Relaxed structures: Sn4S5Se3

The S and Se atoms of Sn4S5Se3 were arranged in different patterns on the sites that they share. All patterns used one cell of 12 atoms with 8 of these sites, and the atoms and the lattice relaxed.

Sn4S5Se3 (Pm), Pm order with 50% unlike pairs, relaxed in r2SCAN+D3(BJ) (VASP):
{"group": "Pm", "cell": {"a": 6.437, "b": 3.724, "c": 12.164, "beta": 90.37}, "sites": [["S", "1a", 0.1643, 0, 0.7456], ["S", "1a", 0.5012, 0, 0.0026], ["S", "1b", 0.0009, 0.5, 0.0027], ["S", "1b", 0.3373, 0.5, 0.2398], ["S", "1b", 0.9975, 0.5, 0.5072], ["Se", "1a", 0.4948, 0, 0.4947], ["Se", "1a", 0.8378, 0, 0.2534], ["Se", "1b", 0.6663, 0.5, 0.7577], ["Sn", "1a", 0.1708, 0, 0.1215], ["Sn", "1a", 0.8342, 0, 0.6257], ["Sn", "1b", 0.3273, 0.5, 0.6273], ["Sn", "1b", 0.6676, 0.5, 0.1218]]}

Sn4S5Se3 (Pm), Pm order with 50% unlike pairs, relaxed in PBE+D3(BJ) (VASP):
{"group": "Pm", "cell": {"a": 6.451, "b": 3.732, "c": 11.858, "beta": 90.33}, "sites": [["S", "1a", 0.1642, 0, 0.75], ["S", "1a", 0.5006, 0, 0.9982], ["S", "1b", 0.0002, 0.5, 0.9982], ["S", "1b", 0.3364, 0.5, 0.2444], ["S", "1b", 0.999, 0.5, 0.5023], ["Se", "1a", 0.495, 0, 0.4892], ["Se", "1a", 0.8372, 0, 0.2589], ["Se", "1b", 0.6675, 0.5, 0.7626], ["Sn", "1a", 0.1699, 0, 0.1216], ["Sn", "1a", 0.8347, 0, 0.6251], ["Sn", "1b", 0.3282, 0.5, 0.6277], ["Sn", "1b", 0.6671, 0.5, 0.1221]]}

Sn4S5Se3 (Pm), Pm order with 54% unlike pairs, relaxed in r2SCAN+D3(BJ) (VASP):
{"group": "Pm", "cell": {"a": 6.437, "b": 3.724, "c": 12.142, "beta": 90.34}, "sites": [["S", "1a", 0.164, 0, 0.7503], ["S", "1b", 0.0008, 0.5, 0.0065], ["S", "1b", 0.3382, 0.5, 0.2438], ["S", "1b", 0.6659, 0.5, 0.749], ["S", "1b", 0.9974, 0.5, 0.5118], ["Se", "1a", 0.4939, 0, 0.4987], ["Se", "1a", 0.503, 0, 0.993], ["Se", "1a", 0.8387, 0, 0.2581], ["Sn", "1a", 0.1701, 0, 0.1248], ["Sn", "1a", 0.8321, 0, 0.6298], ["Sn", "1b", 0.3286, 0.5, 0.6314], ["Sn", "1b", 0.6703, 0.5, 0.1257]]}

Sn4S5Se3 (Pm), Pm order with 54% unlike pairs, relaxed in PBE+D3(BJ) (VASP):
{"group": "Pm", "cell": {"a": 6.451, "b": 3.733, "c": 11.82, "beta": 90.31}, "sites": [["S", "1a", 0.1637, 0, 0.7551], ["S", "1b", 0.0001, 0.5, 0.0018], ["S", "1b", 0.3371, 0.5, 0.2486], ["S", "1b", 0.6671, 0.5, 0.7536], ["S", "1b", 0.9988, 0.5, 0.5068], ["Se", "1a", 0.4939, 0, 0.4932], ["Se", "1a", 0.5029, 0, 0.9878], ["Se", "1a", 0.8385, 0, 0.2638], ["Sn", "1a", 0.1696, 0, 0.1247], ["Sn", "1a", 0.8325, 0, 0.6293], ["Sn", "1b", 0.3293, 0.5, 0.632], ["Sn", "1b", 0.6697, 0.5, 0.1263]]}

Sn4S5Se3 (Pm), Pm order with 46% unlike pairs, relaxed in r2SCAN+D3(BJ) (VASP):
{"group": "Pm", "cell": {"a": 6.438, "b": 3.723, "c": 12.181, "beta": 90.34}, "sites": [["S", "1a", 0.1675, 0, 0.2524], ["S", "1a", 0.499, 0, 0.9951], ["S", "1a", 0.8313, 0, 0.7586], ["S", "1b", 0.0045, 0.5, 0.4903], ["S", "1b", 0.9989, 0.5, 0.9963], ["Se", "1a", 0.5048, 0, 0.5027], ["Se", "1b", 0.3283, 0.5, 0.7457], ["Se", "1b", 0.6679, 0.5, 0.24], ["Sn", "1a", 0.1625, 0, 0.8776], ["Sn", "1a", 0.8398, 0, 0.3715], ["Sn", "1b", 0.3325, 0.5, 0.3708], ["Sn", "1b", 0.6662, 0.5, 0.8762]]}

Sn4S5Se3 (Pm), Pm order with 46% unlike pairs, relaxed in PBE+D3(BJ) (VASP):
{"group": "Pm", "cell": {"a": 6.452, "b": 3.732, "c": 11.874, "beta": 90.33}, "sites": [["S", "1a", 0.1671, 0, 0.2481], ["S", "1a", 0.4997, 0, 0.9994], ["S", "1a", 0.8322, 0, 0.7536], ["S", "1b", 0.0043, 0.5, 0.4953], ["S", "1b", 0.9985, 0.5, 0.0009], ["Se", "1a", 0.5046, 0, 0.5084], ["Se", "1b", 0.3277, 0.5, 0.7403], ["Se", "1b", 0.6679, 0.5, 0.2351], ["Sn", "1a", 0.1627, 0, 0.8779], ["Sn", "1a", 0.8396, 0, 0.3719], ["Sn", "1b", 0.3323, 0.5, 0.3709], ["Sn", "1b", 0.6665, 0.5, 0.8754]]}

Sn4S5Se3 (Pm), Pm order with 33% unlike pairs, relaxed in r2SCAN+D3(BJ) (VASP):
{"group": "Pm", "cell": {"a": 6.443, "b": 3.723, "c": 12.125, "beta": 90.02}, "sites": [["S", "1a", 0.1663, 0, 0.7495], ["S", "1a", 0.4994, 0, 0.0071], ["S", "1a", 0.8332, 0, 0.2447], ["S", "1b", 0.0004, 0.5, 0.007], ["S", "1b", 0.3336, 0.5, 0.2449], ["Se", "1a", 0.5006, 0, 0.4981], ["Se", "1b", 0.0006, 0.5, 0.4973], ["Se", "1b", 0.6678, 0.5, 0.7624], ["Sn", "1a", 0.1666, 0, 0.126], ["Sn", "1a", 0.8358, 0, 0.6297], ["Sn", "1b", 0.3321, 0.5, 0.6303], ["Sn", "1b", 0.6667, 0.5, 0.1258]]}

Sn4S5Se3 (Pm), Pm order with 33% unlike pairs, relaxed in PBE+D3(BJ) (VASP):
{"group": "Pm", "cell": {"a": 6.457, "b": 3.731, "c": 11.815, "beta": 90.03}, "sites": [["S", "1a", 0.1658, 0, 0.7536], ["S", "1a", 0.4994, 0, 0.003], ["S", "1a", 0.8334, 0, 0.25], ["S", "1b", 0.0007, 0.5, 0.003], ["S", "1b", 0.3339, 0.5, 0.2502], ["Se", "1a", 0.4999, 0, 0.4923], ["Se", "1b", 0.0008, 0.5, 0.4913], ["Se", "1b", 0.6681, 0.5, 0.767], ["Sn", "1a", 0.1667, 0, 0.1267], ["Sn", "1a", 0.8355, 0, 0.6289], ["Sn", "1b", 0.3319, 0.5, 0.6302], ["Sn", "1b", 0.667, 0.5, 0.1265]]}
